Relaxed structures: Sr2TaSnO6

Hydrostatic pressure was applied to Sr2TaSnO6. The atoms and the lattice relaxed at each pressure.

Sr2TaSnO6 (P4/mmm), at 1.5 GPa, relaxed in PBE (VASP):
{"group": "P4/mmm", "cell": {"a": 4.121, "c": 8.311}, "sites": [["O", "2e", 0, 0.5, 0.5], ["O", "2f", 0, 0.5, 0], ["O", "2g", 0, 0, 0.2359], ["Sn", "1b", 0, 0, 0.5], ["Sr", "2h", 0.5, 0.5, 0.257], ["Ta", "1a", 0, 0, 0]]}

Sr2TaSnO6 (P4/mmm), at 3 GPa, relaxed in PBE (VASP):
{"group": "P4/mmm", "cell": {"a": 4.108, "c": 8.267}, "sites": [["O", "2e", 0, 0.5, 0.5], ["O", "2f", 0, 0.5, 0], ["O", "2g", 0, 0, 0.2369], ["Sn", "1b", 0, 0, 0.5], ["Sr", "2h", 0.5, 0.5, 0.2563], ["Ta", "1a", 0, 0, 0]]}

Sr2TaSnO6 (P4/mmm), at 4.5 GPa, relaxed in PBE (VASP) (doubtful):
{"group": "P4/mmm", "cell": {"a": 4.094, "c": 8.226}, "sites": [["O", "2e", 0, 0.5, 0.5], ["O", "2f", 0, 0.5, 0], ["O", "2g", 0, 0, 0.2381], ["Sn", "1b", 0, 0, 0.5], ["Sr", "2h", 0.5, 0.5, 0.2554], ["Ta", "1a", 0, 0, 0]]}
